Relaxed structures: TaMoWReSe8

In TaMoWReSe8, every Ta atom was replaced by V or Nb. Each began in the structure of TaMoWReSe8, and the atoms and the lattice relaxed within its symmetry.

TaMoWReSe8 (Pmm2), relaxed in rVV10 (VASP):
{"group": "Pmm2", "cell": {"a": 3.42, "b": 12.86, "c": 5.893}, "sites": [["Mo", "1a", 0, 0, 0.1758], ["Re", "1c", 0.5, 0, 0.6584], ["Se", "2g", 0, 0.1262, 0.8307], ["Se", "2g", 0, 0.367, 0.1638], ["Se", "2h", 0.5, 0.1314, 0.3344], ["Se", "2h", 0.5, 0.3687, 0.6706], ["Ta", "1d", 0.5, 0.5, 0.3323], ["W", "1b", 0, 0.5, 0.8344]]}

TaMoWReSe8 (Pmm2), relaxed in LDA (our DFT code):
{"group": "Pmm2", "cell": {"a": 3.29, "b": 12.362, "c": 5.683}, "sites": [["Mo", "1a", 0, 0, 0.1743], ["Re", "1c", 0.5, 0, 0.6597], ["Se", "2g", 0, 0.1303, 0.8314], ["Se", "2g", 0, 0.364, 0.1633], ["Se", "2h", 0.5, 0.1347, 0.3346], ["Se", "2h", 0.5, 0.3658, 0.6704], ["Ta", "1d", 0.5, 0.5, 0.3327], ["W", "1b", 0, 0.5, 0.834]]}

TaMoWReSe8 (Pmm2), relaxed in vdW-DF (SIESTA):
{"group": "Pmm2", "cell": {"a": 3.474, "b": 13.505, "c": 5.986}, "sites": [["Mo", "1a", 0, 0, 0.1754], ["Re", "1c", 0.5, 0, 0.6564], ["Se", "2g", 0, 0.1206, 0.8294], ["Se", "2g", 0, 0.3732, 0.1662], ["Se", "2h", 0.5, 0.1258, 0.3329], ["Se", "2h", 0.5, 0.3746, 0.6712], ["Ta", "1d", 0.5, 0.5, 0.3326], ["W", "1b", 0, 0.5, 0.8363]]}

VMoWReSe8 (Pmm2), relaxed in rVV10 (VASP):
{"group": "Pmm2", "cell": {"a": 3.378, "b": 12.805, "c": 5.839}, "sites": [["Mo", "1a", 0, 0, 0.1771], ["Re", "1c", 0.5, 0, 0.654], ["Se", "2g", 0, 0.1277, 0.8304], ["Se", "2g", 0, 0.373, 0.1743], ["Se", "2h", 0.5, 0.134, 0.3324], ["Se", "2h", 0.5, 0.3712, 0.6627], ["V", "1d", 0.5, 0.5, 0.3331], ["W", "1b", 0, 0.5, 0.8362]]}

VMoWReSe8 (Pmm2), relaxed in LDA (our DFT code):
{"group": "Pmm2", "cell": {"a": 3.245, "b": 12.321, "c": 5.623}, "sites": [["Mo", "1a", 0, 0, 0.1759], ["Re", "1c", 0.5, 0, 0.6551], ["Se", "2g", 0, 0.1319, 0.8313], ["Se", "2g", 0, 0.3709, 0.1749], ["Se", "2h", 0.5, 0.1376, 0.3323], ["Se", "2h", 0.5, 0.3683, 0.6613], ["V", "1d", 0.5, 0.5, 0.3347], ["W", "1b", 0, 0.5, 0.8346]]}

VMoWReSe8 (Pmm2), relaxed in HSE06+D3(BJ) (our DFT code):
{"group": "Pmm2", "cell": {"a": 3.233, "b": 12.102, "c": 5.596}, "sites": [["Mo", "1a", 0, 0, 0.1739], ["Re", "1c", 0.5, 0, 0.6579], ["Se", "2g", 0, 0.1344, 0.8313], ["Se", "2g", 0, 0.3688, 0.1747], ["Se", "2h", 0.5, 0.1388, 0.3332], ["Se", "2h", 0.5, 0.3661, 0.6608], ["V", "1d", 0.5, 0.5, 0.3345], ["W", "1b", 0, 0.5, 0.834]]}

VMoWReSe8 (Pmm2), relaxed in vdW-DF (SIESTA):
{"group": "Pmm2", "cell": {"a": 3.439, "b": 13.475, "c": 5.942}, "sites": [["Mo", "1a", 0, 0, 0.1775], ["Re", "1c", 0.5, 0, 0.6543], ["Se", "2g", 0, 0.1215, 0.8301], ["Se", "2g", 0, 0.378, 0.173], ["Se", "2h", 0.5, 0.1275, 0.3328], ["Se", "2h", 0.5, 0.3768, 0.664], ["V", "1d", 0.5, 0.5, 0.3311], ["W", "1b", 0, 0.5, 0.8373]]}

NbMoWReSe8 (Pmm2), relaxed in rVV10 (VASP):
{"group": "Pmm2", "cell": {"a": 3.421, "b": 12.839, "c": 5.889}, "sites": [["Mo", "1a", 0, 0, 0.175], ["Nb", "1d", 0.5, 0.5, 0.3302], ["Re", "1c", 0.5, 0, 0.6593], ["Se", "2g", 0, 0.1267, 0.8307], ["Se", "2g", 0, 0.3663, 0.1634], ["Se", "2h", 0.5, 0.1315, 0.3346], ["Se", "2h", 0.5, 0.369, 0.6709], ["W", "1b", 0, 0.5, 0.8364]]}

NbMoWReSe8 (Pmm2), relaxed in LDA (our DFT code):
{"group": "Pmm2", "cell": {"a": 3.29, "b": 12.35, "c": 5.682}, "sites": [["Mo", "1a", 0, 0, 0.1738], ["Nb", "1d", 0.5, 0.5, 0.3312], ["Re", "1c", 0.5, 0, 0.6601], ["Se", "2g", 0, 0.1306, 0.8313], ["Se", "2g", 0, 0.3633, 0.1628], ["Se", "2h", 0.5, 0.1348, 0.3346], ["Se", "2h", 0.5, 0.366, 0.6709], ["W", "1b", 0, 0.5, 0.8356]]}

NbMoWReSe8 (Pmm2), relaxed in HSE06+D3(BJ) (our DFT code):
{"group": "Pmm2", "cell": {"a": 3.274, "b": 12.159, "c": 5.653}, "sites": [["Mo", "1a", 0, 0, 0.1712], ["Nb", "1d", 0.5, 0.5, 0.3319], ["Re", "1c", 0.5, 0, 0.6627], ["Se", "2g", 0, 0.1331, 0.8313], ["Se", "2g", 0, 0.3612, 0.1628], ["Se", "2h", 0.5, 0.136, 0.335], ["Se", "2h", 0.5, 0.3638, 0.6706], ["W", "1b", 0, 0.5, 0.8347]]}

NbMoWReSe8 (Pmm2), relaxed in vdW-DF (SIESTA):
{"group": "Pmm2", "cell": {"a": 3.476, "b": 13.518, "c": 5.988}, "sites": [["Mo", "1a", 0, 0, 0.1767], ["Nb", "1d", 0.5, 0.5, 0.3284], ["Re", "1c", 0.5, 0, 0.6583], ["Se", "2g", 0, 0.1205, 0.8308], ["Se", "2g", 0, 0.3724, 0.1637], ["Se", "2h", 0.5, 0.1257, 0.3346], ["Se", "2h", 0.5, 0.3753, 0.6705], ["W", "1b", 0, 0.5, 0.8375]]}
